Relaxed structures from a DFT study of P on O's site in MgO (Fm-3m); neutral

They can include metastable forms, forms that only their symmetry keeps from distorting, and reference structures, such as a clean host or a free molecule. Many lattices were held, and may come from another functional.

A supercell with the defect (32 Mg, 31 O and 1 P atoms, net moment 1 μB), relaxed in r2SCAN:
64
Lattice="0 8.3859 0 -8.3859 0 0 0 0 8.3859" pbc="T T T"
Mg -4.208 4.18 0.014
O -2.109 4.194 0
Mg -0.011 4.195 -0.001
O -4.195 6.279 0
P -6.291 2.098 2.096
Mg -4.013 2.058 2.137
O -2.098 2.098 2.097
Mg -0.183 2.138 2.056
O -4.171 4.218 2.106
Mg -2.109 4.236 2.1
O -0.069 4.262 2.097
Mg -6.331 4.376 2.137
O -6.291 6.291 2.097
Mg -4.152 6.28 2.099
O -2.098 6.291 2.096
Mg -0.043 6.302 2.094
Mg -6.251 8.206 2.056
O -4.127 8.319 2.096
Mg -2.087 8.345 2.094
O -0.025 8.364 2.087
Mg -8.373 0.016 4.179
Mg -4.185 0.001 4.194
O -2.086 0.002 4.193
Mg -2.087 2.101 4.235
O -0.025 2.107 4.216
Mg -4.194 4.195 4.202
O -2.098 4.201 4.2
Mg -0.002 4.204 4.194
Mg -6.288 6.302 4.235
O -4.188 6.291 4.2
Mg -2.094 6.295 4.202
O -0.001 6.302 4.193
O -6.282 8.364 4.216
O -4.127 2.098 4.261
O -6.291 4.262 4.261
Mg -6.251 2.138 4.374
O -0.001 0.001 6.278
O -6.291 2.098 6.289
Mg -4.152 2.095 6.301
O -2.098 2.098 6.289
Mg -0.043 2.101 6.278
Mg -6.294 4.236 6.301
O -4.195 4.194 6.301
Mg -2.102 4.204 6.294
O -0.008 4.201 6.29
O -6.291 6.291 6.289
Mg -4.185 6.287 6.294
O -2.098 6.291 6.289
Mg -0.011 6.295 6.285
Mg -6.288 8.345 6.278
O -4.188 8.381 6.289
Mg -2.094 8.378 6.285
Mg -6.331 2.057 8.204
Mg -2.109 2.095 8.344
O -0.069 2.098 8.318
Mg -6.294 6.279 8.344
O -6.291 8.319 8.318
Mg -0.002 0 8.376
O -4.171 2.089 8.362
O -6.3 4.218 8.362
Mg -2.102 6.286 8.376
O -0.008 6.291 8.379
Mg -4.193 8.378 8.385
O -2.098 8.38 8.379

A supercell with the defect (108 Mg, 107 O and 1 P atoms, net moment 1 μB), relaxed in r2SCAN:
216
Lattice="0 12.5789 0 -12.5789 0 0 0 0 12.5789" pbc="T T T"
Mg -8.402 4.178 0.016
O -6.288 4.192 0.002
O -8.388 6.292 0.002
P -10.483 2.097 2.096
Mg -8.183 2.056 2.138
O -6.233 2.091 2.103
Mg -4.193 2.097 2.097
O -2.154 2.103 2.09
Mg -0.204 2.138 2.055
O -8.354 4.225 2.107
Mg -6.27 4.216 2.101
O -4.198 4.205 2.098
Mg -2.133 4.234 2.096
O -0.081 4.274 2.097
Mg -10.524 4.397 2.139
O -10.489 6.347 2.103
Mg -8.364 6.31 2.101
O -6.28 6.3 2.099
Mg -4.197 6.303 2.098
O -2.122 6.315 2.097
Mg -0.041 6.325 2.097
Mg -10.483 8.386 2.096
O -8.375 8.382 2.098
Mg -6.276 8.382 2.097
O -4.193 8.386 2.096
Mg -2.11 8.39 2.096
O -0.012 8.391 2.095
O -10.477 10.426 2.09
Mg -8.346 10.447 2.096
O -6.264 10.457 2.096
Mg -4.189 10.469 2.095
O -2.107 10.473 2.094
Mg -0.023 10.463 2.092
Mg -10.441 12.376 2.055
O -8.306 12.499 2.096
Mg -6.254 12.538 2.097
O -0.032 12.547 2.086
O -4.189 12.568 2.095
Mg -2.116 12.557 2.092
Mg -12.564 0.016 4.177
O -2.099 0.002 4.191
Mg -6.254 2.097 4.234
O -4.189 2.098 4.205
Mg -2.116 2.102 4.216
O -0.032 2.107 4.225
Mg -8.382 4.198 4.202
O -6.277 4.201 4.201
Mg -4.193 4.203 4.202
O -2.11 4.201 4.2
Mg -0.004 4.202 4.197
Mg -10.484 6.326 4.234
O -8.379 6.303 4.201
Mg -6.285 6.295 4.202
O -4.194 6.297 4.199
Mg -2.102 6.299 4.201
O -0.009 6.309 4.202
O -10.482 8.391 4.205
Mg -8.377 8.387 4.202
O -6.283 8.386 4.199
Mg -4.191 8.389 4.198
O -2.1 8.392 4.197
Mg -0.007 8.392 4.199
O -12.578 10.481 4.191
Mg -10.479 10.463 4.216
O -8.378 10.47 4.2
Mg -6.281 10.477 4.2
O -4.188 10.48 4.196
Mg -2.095 10.485 4.196
O -10.473 12.547 4.225
Mg -8.377 12.576 4.197
O -6.271 12.571 4.201
Mg -4.187 12.573 4.199
O -8.306 2.097 4.274
O -10.483 4.274 4.274
Mg -10.441 2.139 4.397
O -12.578 0.002 6.291
O -10.476 2.103 6.347
Mg -8.345 2.098 6.325
O -6.264 2.097 6.315
Mg -4.189 2.098 6.303
O -2.107 2.099 6.3
Mg -0.023 2.102 6.309
Mg -10.482 4.234 6.326
O -8.378 4.202 6.309
Mg -6.284 4.201 6.299
O -4.193 4.199 6.296
Mg -2.101 4.203 6.294
O -0.007 4.201 6.303
O -10.483 6.315 6.315
Mg -8.379 6.296 6.299
O -6.286 6.294 6.296
Mg -4.193 6.295 6.294
O -2.101 6.296 6.293
Mg -0.008 6.299 6.295
Mg -10.482 8.391 6.303
O -8.381 8.387 6.296
Mg -6.285 8.387 6.294
O -4.192 8.388 6.293
Mg -2.099 8.39 6.291
O -0.004 8.392 6.292
O -10.481 10.473 6.299
Mg -8.377 10.479 6.294
O -6.283 10.479 6.293
Mg -4.19 10.481 6.291
O -2.096 10.484 6.288
Mg -0.004 10.485 6.288
Mg -10.478 12.557 6.309
O -8.378 12.573 6.302
Mg -6.281 12.572 6.295
O -4.188 12.576 6.292
Mg -2.095 12.576 6.287
Mg -10.483 2.097 8.386
O -8.374 2.096 8.391
Mg -6.276 2.096 8.39
O -4.193 2.097 8.386
Mg -2.11 2.098 8.382
O -0.012 2.098 8.381
O -10.484 4.205 8.391
Mg -8.38 4.2 8.392
O -6.287 4.197 8.392
Mg -4.195 4.199 8.388
O -2.103 4.199 8.386
Mg -0.009 4.202 8.386
Mg -10.483 6.303 8.39
O -8.383 6.293 8.392
Mg -6.288 6.292 8.39
O -4.195 6.293 8.388
Mg -2.102 6.294 8.386
O -0.006 6.296 8.387
O -10.483 8.386 8.386
Mg -8.381 8.385 8.388
O -6.287 8.385 8.387
Mg -4.193 8.386 8.386
O -2.1 8.388 8.384
Mg -0.006 8.388 8.384
Mg -10.482 10.469 8.381
O -8.381 10.476 8.385
Mg -6.285 10.478 8.386
O -4.192 10.48 8.384
Mg -2.099 10.481 8.382
O -0.004 10.48 8.38
O -10.482 12.568 8.381
Mg -8.377 12.57 8.386
O -6.283 12.574 8.386
Mg -4.191 12.574 8.384
O -2.1 12.576 8.38
Mg -0.007 12.573 8.38
O -10.489 2.091 10.425
Mg -0.041 2.096 10.447
Mg -10.484 12.538 10.446
Mg -8.364 2.092 10.463
O -6.28 2.095 10.472
Mg -4.198 2.096 10.469
O -2.122 2.097 10.457
Mg -10.487 4.216 10.463
O -8.388 4.192 10.481
Mg -6.292 4.196 10.484
O -4.199 4.197 10.48
Mg -2.106 4.2 10.477
O -0.008 4.2 10.47
O -10.485 6.3 10.472
Mg -8.383 6.288 10.484
O -6.291 6.289 10.483
Mg -4.197 6.291 10.481
O -2.103 6.293 10.479
Mg -0.01 6.294 10.478
Mg -10.484 8.382 10.469
O -8.383 8.381 10.479
Mg -6.288 8.383 10.481
O -4.195 8.385 10.479
Mg -2.102 8.386 10.478
O -0.006 8.385 10.476
O -10.483 10.457 10.457
Mg -8.379 10.474 10.476
O -6.286 10.476 10.478
Mg -4.194 10.478 10.478
O -2.101 10.479 10.476
Mg -0.008 10.477 10.473
O -8.379 12.571 10.469
Mg -6.285 12.57 10.478
O -4.194 12.573 10.476
Mg -2.103 12.572 10.473
O -0.009 12.571 10.463
Mg -10.524 2.055 12.375
O -8.354 2.087 12.547
Mg -2.133 2.098 12.538
O -0.081 2.097 12.498
O -10.493 4.225 12.547
Mg -10.482 10.447 12.538
O -10.483 12.498 12.498
Mg -6.27 2.092 12.557
O -4.198 2.096 12.567
Mg -4.199 4.199 12.573
O -2.116 4.201 12.571
Mg -0.009 4.197 12.575
Mg -10.487 6.309 12.556
Mg -6.292 6.288 12.576
O -4.199 6.293 12.575
Mg -2.106 6.295 12.572
O -0.008 6.302 12.572
O -10.484 8.381 12.567
Mg -8.38 8.38 12.572
O -6.287 8.381 12.575
Mg -4.195 8.384 12.574
O -2.104 8.387 12.573
Mg -0.01 8.386 12.57
O -8.378 10.464 12.57
Mg -6.284 10.474 12.571
O -4.193 10.476 12.573
Mg -2.102 10.478 12.569
O -0.008 10.47 12.571
Mg -8.383 12.57 12.575
O -6.277 12.571 12.572
Mg -4.193 12.57 12.57
O -2.11 12.572 12.571
Mg -0.004 12.575 12.57

A supercell with the defect (32 Mg, 31 O and 1 P atoms, net moment 1 μB), relaxed in HSE06 with r2SCAN's correction to the forces for the k-mesh:
64
Lattice="0 8.3936 0 -8.3936 0 0 0 0 8.3936" pbc="T T T"
Mg -4.213 4.183 0.015
O -2.111 4.198 0
Mg -0.01 4.199 -0.001
O -4.198 6.285 0
Mg -4.197 8.387 -0.001
P -6.296 2.1 2.098
Mg -4.014 2.059 2.139
O -2.1 2.1 2.098
Mg -0.185 2.14 2.058
O -4.176 4.221 2.108
Mg -2.111 4.242 2.101
O -0.069 4.266 2.098
Mg -6.337 4.382 2.139
O -6.296 6.297 2.098
Mg -4.154 6.285 2.101
O -2.1 6.296 2.098
Mg -0.045 6.307 2.096
Mg -6.256 8.211 2.058
O -4.13 8.327 2.098
Mg -2.089 8.351 2.096
O -0.024 8.373 2.089
Mg -8.38 0.017 4.182
Mg -4.19 0.001 4.197
O -2.088 0.001 4.197
Mg -2.089 2.102 4.241
O -0.024 2.109 4.219
Mg -4.197 4.199 4.205
O -2.1 4.205 4.204
Mg -0.002 4.206 4.198
Mg -6.294 6.307 4.241
O -4.191 6.296 4.204
Mg -2.096 6.301 4.207
O -0.001 6.308 4.197
O -6.287 8.373 4.219
O -4.13 2.1 4.264
O -6.297 4.266 4.264
Mg -6.256 2.14 4.38
O -0.001 0.001 6.284
O -6.296 2.1 6.295
Mg -4.154 2.097 6.306
O -2.1 2.1 6.295
Mg -0.045 2.102 6.284
Mg -6.299 4.242 6.306
O -4.198 4.198 6.306
Mg -2.104 4.208 6.299
O -0.008 4.205 6.295
O -6.296 6.296 6.295
Mg -4.188 6.292 6.299
O -2.1 6.297 6.295
Mg -0.011 6.301 6.291
Mg -6.294 8.351 6.284
O -4.191 8.388 6.295
Mg -2.096 8.385 6.291
Mg -6.337 2.06 8.21
Mg -2.111 2.097 8.35
O -0.069 2.1 8.326
Mg -6.299 6.286 8.35
O -6.297 8.327 8.326
Mg -0.002 0.001 8.385
O -4.176 2.09 8.371
O -6.306 4.221 8.371
Mg -2.104 6.292 8.383
O -0.008 6.297 8.387
O -2.1 8.388 8.387

A supercell with the defect (32 Mg, 31 O and 1 P atoms, net moment 1 μB), relaxed in PBEsol with r2SCAN's correction to the forces for the k-mesh:
64
Lattice="0 8.4158 0 -8.4158 0 0 0 0 8.4158" pbc="T T T"
Mg -4.225 4.194 0.015
O -2.117 4.209 0.001
Mg -0.01 4.209 0
O -4.21 6.302 0.001
Mg -4.21 8.409 0.001
P -6.313 2.105 2.104
Mg -4.028 2.065 2.144
O -2.105 2.105 2.104
Mg -0.182 2.145 2.064
O -4.187 4.232 2.113
Mg -2.115 4.252 2.107
O -0.069 4.277 2.104
Mg -6.353 4.39 2.144
O -6.313 6.313 2.104
Mg -4.167 6.303 2.107
O -2.105 6.313 2.104
Mg -0.044 6.323 2.101
Mg -6.273 8.236 2.064
O -4.141 8.349 2.104
Mg -2.095 8.374 2.101
O -0.024 8.395 2.094
Mg -8.402 0.017 4.192
Mg -4.201 0.002 4.207
O -2.094 0.002 4.207
O -0.024 2.115 4.23
Mg -4.21 4.209 4.216
O -2.105 4.216 4.214
Mg -0.001 4.217 4.208
O -4.203 6.313 4.214
Mg -2.101 6.317 4.217
O -0.001 6.325 4.207
O -6.304 8.395 4.23
O -4.141 2.105 4.276
Mg -2.095 2.108 4.251
O -6.313 4.277 4.276
Mg -6.31 6.323 4.251
Mg -6.273 2.145 4.389
O -0.001 0.002 6.3
O -6.313 2.105 6.312
Mg -4.167 2.102 6.322
O -2.105 2.105 6.312
Mg -0.044 2.108 6.302
O -4.21 4.209 6.323
Mg -2.11 4.219 6.316
O -0.008 4.216 6.312
Mg -6.316 4.252 6.322
O -6.313 6.313 6.312
Mg -4.2 6.309 6.316
O -2.105 6.313 6.312
Mg -0.011 6.317 6.308
Mg -6.31 8.374 6.302
O -4.203 8.411 6.312
Mg -2.101 8.408 6.308
Mg -6.353 2.066 8.235
O -0.069 2.105 8.348
O -6.313 8.349 8.348
Mg -0.001 0.002 8.408
O -4.187 2.096 8.394
Mg -2.115 2.102 8.373
O -6.323 4.232 8.393
Mg -6.316 6.303 8.373
Mg -2.11 6.309 8.406
O -0.008 6.313 8.409
O -2.105 8.411 8.409
